Relaxed structures: Y2ZrO5

One point defect at a time was put into Y2ZrO5: O vacancy (site 2 of 3); O vacancy (site 3 of 3); Y vacancy. The perfect cell has 32 atoms. Its lattice was held, and the atoms relaxed.

Y2ZrO5 (C2/c), relaxed in r2SCAN+D3(BJ):
{"group": "C2/c", "cell": {"a": 11.755, "b": 5.503, "c": 7.642, "beta": 113.66}, "sites": [["O", "4e", 0, 0.1815, 0.25], ["O", "8f", 0.075, 0.3272, 0.9569], ["O", "8f", 0.175, 0.1556, 0.6468], ["Y", "8f", 0.1394, 0.4943, 0.2517], ["Zr", "4a", 0, 0, 0]]}

A neutral O vacancy (site 2 of 3) in Y2ZrO5 (C2/c), 32-atom cell, relaxed in HSE06:
31
Lattice="5.8623 -2.7532 -0.0169 2.8437 2.7532 7.0168 -3.0187 -5.5064 7.0337" pbc="T T T"
Zr 5.851 -2.753 -0.008
O 5.121 -3.753 1.748
O 2.748 -1.901 2.464
O 5.363 -0.937 3.187
Zr 4.351 -2.74 3.499
O 3.359 -4.539 3.801
O 0.095 -0.832 4.554
Y 1.981 -5.545 5.24
Y -0.63 -2.764 5.262
O 3.601 -1.751 5.261
Y 1.973 -0.025 5.271
Y 5.236 -0.037 5.264
O 1.247 -3.594 5.964
O 7.096 -0.858 5.988
O 3.839 -4.569 6.711
O 3.846 0.949 6.704
Zr 2.829 -2.764 7.027
O 1.822 -6.469 7.31
O 1.841 -0.95 7.334
O 4.455 -1.916 8.041
O -1.426 -4.656 8.063
Y 0.458 -5.465 8.773
Y 3.73 -5.483 8.771
O 2.108 -3.764 8.791
Y 6.326 -2.713 8.758
Y 3.721 0.017 8.758
O 2.307 -0.958 10.207
Zr 1.354 -2.77 10.569
O 0.317 -4.538 10.837
O 2.927 -3.598 11.595
O 0.582 -1.764 12.276

A neutral O vacancy (site 2 of 3) in Y2ZrO5 (C2/c), 32-atom cell, relaxed in PBEsol:
31
Lattice="5.8579 -2.7439 -0.0199 2.8378 2.7439 6.9795 -3.0201 -5.4877 6.9994" pbc="T T T"
Zr 5.844 -2.741 -0.009
O 5.115 -3.742 1.737
O 2.742 -1.881 2.449
O 5.358 -0.926 3.168
Zr 4.345 -2.728 3.478
O 3.357 -4.528 3.781
O 0.095 -0.838 4.53
Y 1.98 -5.534 5.203
Y -0.636 -2.757 5.243
O 3.595 -1.744 5.234
Y 1.971 -0.033 5.235
Y 5.227 -0.048 5.246
O 1.238 -3.592 5.931
O 7.083 -0.871 5.96
O 3.828 -4.562 6.677
O 3.839 0.942 6.667
Zr 2.82 -2.756 6.992
O 1.813 -6.443 7.27
O 1.837 -0.94 7.298
O -1.429 -4.625 8.022
O 4.45 -1.901 7.997
Y 3.725 -5.453 8.74
Y 0.455 -5.434 8.718
O 2.108 -3.754 8.748
Y 6.321 -2.691 8.7
Y 3.713 0.024 8.718
O 2.294 -0.949 10.15
Zr 1.354 -2.762 10.52
O 0.308 -4.525 10.78
O 2.929 -3.607 11.523
O 0.573 -1.757 12.208

A neutral O vacancy (site 2 of 3) in Y2ZrO5 (C2/c), 32-atom cell, relaxed in r2SCAN:
31
Lattice="5.8876 -2.7586 -0.0229 2.8488 2.7586 7.0155 -3.0388 -5.5172 7.0384" pbc="T T T"
Zr 5.875 -2.757 -0.012
O 5.142 -3.756 1.744
O 2.757 -1.89 2.465
O 5.39 -0.938 3.189
Zr 4.367 -2.744 3.495
O 3.364 -4.546 3.795
O 0.091 -0.848 4.552
Y 1.983 -5.561 5.228
Y -0.642 -2.777 5.28
O 3.612 -1.757 5.259
Y 1.976 -0.033 5.254
Y 5.253 -0.044 5.277
O 1.241 -3.613 5.97
O 7.119 -0.875 5.986
O 3.849 -4.58 6.715
O 3.86 0.952 6.708
Zr 2.835 -2.769 7.026
O 1.814 -6.484 7.303
O 1.84 -0.951 7.328
O 4.467 -1.909 8.036
O -1.438 -4.647 8.06
Y 6.347 -2.713 8.74
Y 0.452 -5.466 8.757
Y 3.742 -5.482 8.791
O 2.112 -3.769 8.791
Y 3.729 0.025 8.772
O 2.305 -0.957 10.209
Zr 1.347 -2.774 10.57
O 0.302 -4.547 10.832
O 2.935 -3.623 11.584
O 0.568 -1.77 12.274

A neutral O vacancy (site 2 of 3) in Y2ZrO5 (C2/c), 32-atom cell, relaxed in r2SCAN+D3(BJ):
31
Lattice="5.8776 -2.7517 -0.0252 2.8411 2.7517 6.9873 -3.0364 -5.5035 7.0124" pbc="T T T"
Zr 5.865 -2.748 -0.013
O 5.133 -3.746 1.736
O 2.748 -1.874 2.462
O 5.383 -0.937 3.178
Zr 4.358 -2.737 3.48
O 3.352 -4.534 3.776
O 0.089 -0.854 4.532
Y 1.974 -5.552 5.196
O 3.605 -1.753 5.239
Y 1.971 -0.04 5.222
Y -0.644 -2.774 5.271
Y 5.245 -0.05 5.266
O 1.235 -3.612 5.949
O 7.105 -0.883 5.965
O 3.847 -4.567 6.698
O 3.859 0.954 6.686
Zr 2.828 -2.763 6.999
O 1.795 -6.473 7.263
O 1.833 -0.949 7.295
O -1.438 -4.621 8.025
O 4.459 -1.897 8.002
Y 0.448 -5.448 8.711
Y 6.333 -2.705 8.697
Y 3.72 0.029 8.746
Y 3.741 -5.457 8.774
O 2.105 -3.76 8.755
O 2.298 -0.954 10.173
Zr 1.338 -2.767 10.526
O 0.287 -4.531 10.782
O 2.929 -3.627 11.523
O 0.561 -1.766 12.225

A neutral O vacancy (site 3 of 3) in Y2ZrO5 (C2/c), 32-atom cell, relaxed in HSE06:
31
Lattice="5.8623 -2.7532 -0.0169 2.8437 2.7532 7.0168 -3.0187 -5.5064 7.0337" pbc="T T T"
O 5.102 -3.765 1.738
O 2.742 -1.943 2.468
O 5.367 -0.962 3.175
Zr 4.358 -2.758 3.496
O 3.357 -4.557 3.831
O 0.099 -0.835 4.559
O 3.606 -1.734 5.234
Y 5.229 -0.017 5.223
Y 1.964 -5.524 5.282
Y -0.634 -2.761 5.278
Y 1.976 -0.01 5.266
O 7.103 -0.831 5.941
O 1.239 -3.589 6.019
O 3.839 -4.549 6.734
O 3.836 0.948 6.683
Zr 2.856 -2.74 6.999
Zr 8.694 -0.001 7
O 1.817 -6.472 7.323
O 1.842 -0.95 7.329
O 4.467 -1.902 8.015
O -1.419 -4.695 8.063
Y 3.709 0.01 8.75
Y 0.443 -5.522 8.778
Y 3.756 -5.516 8.779
Y 6.314 -2.735 8.778
O 5.582 -4.646 9.528
O 2.343 -0.946 10.235
Zr 1.329 -2.734 10.558
O 0.343 -4.546 10.818
O 2.936 -3.581 11.546
O 0.575 -1.727 12.317

A neutral O vacancy (site 3 of 3) in Y2ZrO5 (C2/c), 32-atom cell, relaxed in PBEsol:
31
Lattice="5.8579 -2.7439 -0.0199 2.8378 2.7439 6.9795 -3.0201 -5.4877 6.9994" pbc="T T T"
O 5.098 -3.755 1.727
O 2.738 -1.93 2.452
O 5.362 -0.952 3.154
Zr 4.355 -2.746 3.475
O 3.356 -4.548 3.815
O 0.102 -0.844 4.537
Y 1.959 -5.514 5.244
O 3.601 -1.728 5.207
Y 1.974 -0.013 5.23
Y 5.221 -0.024 5.2
Y -0.639 -2.755 5.263
O 7.09 -0.838 5.908
O 1.223 -3.596 6.006
O 3.83 0.941 6.643
O 3.828 -4.539 6.7
Zr 2.846 -2.73 6.959
Zr 8.682 0.002 6.962
O 1.809 -6.442 7.282
O 1.837 -0.941 7.293
O -1.421 -4.666 8.022
O 4.459 -1.887 7.971
Y 0.438 -5.496 8.723
Y 3.749 -5.488 8.744
Y 6.305 -2.716 8.724
Y 3.7 0.017 8.709
O 5.572 -4.616 9.48
O 2.341 -0.94 10.186
Zr 1.324 -2.722 10.506
O 0.34 -4.535 10.762
O 2.939 -3.589 11.46
O 0.567 -1.721 12.253

A neutral O vacancy (site 3 of 3) in Y2ZrO5 (C2/c), 32-atom cell, relaxed in r2SCAN:
31
Lattice="5.8876 -2.7586 -0.0229 2.8488 2.7586 7.0155 -3.0388 -5.5172 7.0384" pbc="T T T"
O 5.122 -3.768 1.734
O 2.749 -1.934 2.47
O 5.388 -0.962 3.176
Zr 4.373 -2.762 3.493
O 3.365 -4.567 3.825
O 0.096 -0.85 4.56
O 3.616 -1.741 5.233
Y 1.98 -0.018 5.249
Y 5.246 -0.027 5.237
Y 1.965 -5.545 5.261
Y -0.644 -2.774 5.298
O 7.127 -0.846 5.938
O 1.231 -3.616 6.033
O 3.851 -4.558 6.741
O 3.852 0.952 6.685
Zr 2.857 -2.748 7.001
Zr 8.725 0.001 6.992
O 1.813 -6.483 7.314
O 1.84 -0.95 7.325
O 4.48 -1.89 8.006
O -1.433 -4.687 8.063
Y 0.436 -5.526 8.762
Y 3.763 -5.517 8.797
Y 6.333 -2.73 8.758
Y 3.716 0.019 8.762
O 5.596 -4.638 9.53
O 2.351 -0.949 10.244
Zr 1.326 -2.741 10.555
O 0.329 -4.554 10.812
O 2.943 -3.611 11.526
O 0.564 -1.734 12.318

A neutral O vacancy (site 3 of 3) in Y2ZrO5 (C2/c), 32-atom cell, relaxed in r2SCAN+D3(BJ):
31
Lattice="5.8776 -2.7517 -0.0252 2.8411 2.7517 6.9873 -3.0364 -5.5035 7.0124" pbc="T T T"
O 5.113 -3.757 1.725
O 2.741 -1.916 2.465
O 5.381 -0.961 3.166
Zr 4.364 -2.754 3.479
O 3.352 -4.554 3.805
O 0.095 -0.858 4.54
Y 1.958 -5.536 5.228
O 3.607 -1.739 5.215
Y 1.976 -0.024 5.215
Y 5.237 -0.034 5.226
Y -0.647 -2.772 5.291
O 7.112 -0.856 5.917
O 1.22 -3.619 6.023
O 3.841 -4.545 6.72
O 3.852 0.954 6.663
Zr 2.843 -2.743 6.98
Zr 8.708 0.003 6.96
O 1.799 -6.468 7.277
O 1.831 -0.946 7.293
O -1.433 -4.661 8.027
O 4.469 -1.877 7.972
Y 0.43 -5.504 8.714
Y 6.318 -2.716 8.711
Y 3.707 0.026 8.737
Y 3.752 -5.494 8.776
O 5.587 -4.619 9.49
O 2.353 -0.949 10.211
Zr 1.326 -2.736 10.506
O 0.322 -4.541 10.765
O 2.941 -3.619 11.462
O 0.558 -1.732 12.266

A neutral Y vacancy in Y2ZrO5 (C2/c), 32-atom cell, spin-polarized, relaxed in HSE06:
31
Lattice="5.8623 -2.7532 -0.0169 2.8437 2.7532 7.0168 -3.0187 -5.5064 7.0337" pbc="T T T"
O 5.066 -3.73 1.691
O 2.559 -1.914 3.066
O 5.673 -1.073 3.345
Zr 4.43 -2.608 3.461
O 3.221 -4.574 3.706
O -0.063 -1.039 4.45
Y 1.941 -0.358 4.898
O 3.814 -1.703 5.346
Y 5.27 0.053 5.342
Y 1.914 -5.449 5.447
Y -0.669 -2.915 5.401
O 1.347 -3.419 5.871
O 7.096 -1.071 5.889
O 3.793 -4.471 6.651
Zr 2.783 2.409 6.863
Zr 2.939 -2.625 7.039
O 4.147 0.987 7.037
O 1.816 -0.908 7.149
O -1.574 -4.326 7.265
O 2.013 -6.634 7.388
O 4.461 -1.803 8.178
Y 6.311 -2.832 8.632
Y 3.537 -5.439 8.736
O 2.272 -3.61 8.793
Y 3.74 0.103 9.012
O 5.549 -4.795 9.353
O 2.067 -0.85 10.232
Zr 1.288 -2.885 10.396
O 0.469 -4.498 11.213
O 2.927 -3.429 11.652
O 0.401 -1.71 12.247

A neutral Y vacancy in Y2ZrO5 (C2/c), 32-atom cell, spin-polarized, relaxed in PBEsol:
31
Lattice="5.8579 -2.7439 -0.0199 2.8378 2.7439 6.9795 -3.0201 -5.4877 6.9994" pbc="T T T"
O 5.054 -3.71 1.672
O 2.549 -1.795 3.05
O 5.639 -1.082 3.329
Zr 4.38 -2.645 3.452
O 3.229 -4.521 3.711
O -0.051 -1.048 4.417
Y 1.928 -0.371 4.915
Y -0.717 -2.91 5.33
O 3.797 -1.716 5.336
Y 5.266 0.038 5.318
Y 1.926 -5.387 5.355
O 7.09 -1.082 5.828
O 1.319 -3.362 5.855
O 3.774 -4.459 6.608
Zr 2.773 2.433 6.799
Zr 2.915 -2.625 7.039
O 4.153 1.002 7.004
O -1.525 -4.315 7.202
O 1.834 -0.873 7.17
O 2.034 -6.607 7.293
O 4.471 -1.768 8.125
Y 3.518 -5.479 8.666
Y 6.305 -2.798 8.674
O 2.273 -3.644 8.755
Y 3.734 0.131 8.97
O 5.527 -4.782 9.329
O 2.137 -0.915 10.155
Zr 1.283 -2.901 10.36
O 0.457 -4.514 11.18
O 2.905 -3.427 11.608
O 0.379 -1.722 12.098

A neutral Y vacancy in Y2ZrO5 (C2/c), 32-atom cell, spin-polarized, relaxed in r2SCAN:
31
Lattice="5.8876 -2.7586 -0.0229 2.8488 2.7586 7.0155 -3.0388 -5.5172 7.0384" pbc="T T T"
O 5.082 -3.729 1.682
O 2.572 -1.874 3.06
O 5.692 -1.088 3.349
Zr 4.431 -2.633 3.467
O 3.264 -4.585 3.712
O -0.052 -1.058 4.44
Y 1.942 -0.366 4.911
Y 5.291 0.047 5.349
Y 1.928 -5.444 5.4
Y -0.693 -2.923 5.399
O 3.831 -1.715 5.358
O 1.349 -3.407 5.852
O 7.12 -1.084 5.882
O 3.805 -4.478 6.653
Zr 2.783 2.431 6.855
O 4.154 0.996 7.034
Zr 2.938 -2.63 7.05
O 1.815 -0.904 7.167
O -1.55 -4.338 7.277
O 2.018 -6.638 7.355
O 4.466 -1.789 8.191
Y 6.322 -2.82 8.649
Y 3.53 -5.47 8.732
O 2.258 -3.633 8.789
Y 3.745 0.127 9.021
O 5.546 -4.795 9.37
O 2.084 -0.871 10.224
Zr 1.269 -2.908 10.401
O 0.457 -4.526 11.216
O 2.921 -3.438 11.648
O 0.388 -1.726 12.214

A neutral Y vacancy in Y2ZrO5 (C2/c), 32-atom cell, spin-polarized, relaxed in r2SCAN+D3(BJ):
31
Lattice="5.8776 -2.7517 -0.0252 2.8411 2.7517 6.9873 -3.0364 -5.5035 7.0124" pbc="T T T"
O 5.07 -3.717 1.667
O 2.579 -1.841 3.039
O 5.692 -1.086 3.342
Zr 4.423 -2.623 3.445
O 3.257 -4.569 3.692
O -0.048 -1.074 4.397
Y 1.935 -0.372 4.885
O 3.83 -1.714 5.339
Y 5.283 0.047 5.337
Y 1.924 -5.432 5.371
Y -0.693 -2.921 5.383
O 1.353 -3.395 5.811
O 7.094 -1.098 5.871
O 3.801 -4.467 6.628
Zr 2.786 2.417 6.81
Zr 2.93 -2.622 7.026
O 4.156 0.991 7.022
O 1.798 -0.908 7.13
O 2.009 -6.629 7.323
O -1.537 -4.333 7.26
O 4.443 -1.778 8.175
Y 6.305 -2.804 8.601
Y 3.52 -5.459 8.7
O 2.233 -3.636 8.747
Y 3.731 0.143 9.009
O 5.528 -4.777 9.328
O 2.069 -0.872 10.182
Zr 1.257 -2.898 10.357
O 0.444 -4.5 11.201
O 2.913 -3.43 11.596
O 0.381 -1.719 12.166
